Monoclinic HfNb2TiO8 from first principles

The starting structure is that of TiO2 (P4_2/mnm), with 1/2 of the Ti replaced by Nb and 1/4 of the Ti replaced by Hf in one ordered arrangement.

r2SCAN: meta-GGA DFT (VASP), gave the structure
PBEsol: plane-wave DFT (VASP), relaxed for itself
PBEsol+SOC: plane-wave DFT (VASP), at the r2SCAN geometry

Computing times, on virtual CPUs of a shared Intel Xeon server
Method | k-points | One run
r2SCAN (VASP) | 7×11×3 | not given
PBEsol (VASP) | 7×11×3 | not given
PBEsol+SOC (VASP) | 7×11×3 | not given
SCAN (VASP) | 7×11×3 | not given
HSE06 (VASP) | 4×6×2 | not given
PBEsol+DMFT (w2dynamics) | 12×8×4 | 26 min on 8 CPUs
One run is the wall time to compute the 12-atom cell from scratch, at fixed geometry with those k-points, plus any analysis of its bands, orbitals and charges, which differs between methods. DMFT's k-points and times are for primitive cells, which can have fewer atoms, and one run covers its bands and all the iterations of its loop.

A machine-learned potential finds that this structure, once disturbed, distorts and gains at least 11 meV per atom. r2SCAN tends to overstate a metal's moments. Optical values are for the mean permittivity over polarisations, from direct transitions, broadened by 0.1 eV or more, and lack excitons, local fields and phonons. They have a k-mesh of their own (10×16×4), which can leave them a few per cent off. Free electrons have Gaussian fillings of 0.2 eV here, and an assumed damping of 0.1 eV. In tests on transparent crystals, the index at 589 nm was typically 11% too high in PBEsol and 6% too high in r2SCAN. In tests on known metals, the reflectance of orange or red light was typically 5 points off, but up to 30 in coloured ones such as copper and gold. Where d or f shells are partly filled, semilocal DFT can put their empty levels several eV too low, or make an insulator a metal, and the spectrum is then far off. In tests on known crystals, the index and extinction at 193 nm were typically 0.1 off, and at times 0.6. The spins were started parallel, and another order may lie lower.

Formation energy (eV/atom): r2SCAN gives −3.198
Spin moment per atom (μB): r2SCAN gives 0.16, PBEsol gives 0.10, PBEsol+SOC gives 0.11
Volume per atom (Å³): r2SCAN gives 11.71
Reflectance at 589 nm (%): r2SCAN gives 7.0
Refractive index at 589 nm: r2SCAN gives 1.72
Extinction coefficient at 193 nm: r2SCAN gives 1.01

It has no band gap in r2SCAN, and the states at the Fermi level are mainly Nb d and Ti d. Dynamical mean-field theory (PBEsol+DMFT in w2dynamics; U = 3.1 eV and J = 0.48 eV on Nb d; U = 4.6 eV and J = 0.57 eV on Ti d; a static U of 8 eV on O p) describes the paramagnet at 600 K. Such results depend on U and J, and some true Mott insulators stay metals. The paramagnet is a metal whose quasiparticles are damped, so its mass enhancement is rough. It has a mass enhancement of 2.6 and unscreened d moments of up to 0.9 μB.

At 0 K, the machine-learned potential MACE-MPA-0 finds it unstable, with imaginary vibration in a supercell of 48 atoms (down to 101i cm⁻¹).

{"space_group": "P2/m (No. 10)", "abc_angstrom": [4.77, 3.091, 9.533], "angles": [90, 90.88, 90], "sites": [["O", "2n", 0.3047, 0.5, 0.404], ["O", "2m", 0.2006, 0, 0.6486], ["O", "2n", 0.7015, 0.5, 0.1016], ["O", "2m", 0.1942, 0, 0.1545], ["Ti", "1g", 0.5, 0, 0.5], ["Nb", "2n", 0.0047, 0.5, 0.26], ["Hf", "1d", 0.5, 0, 0]]}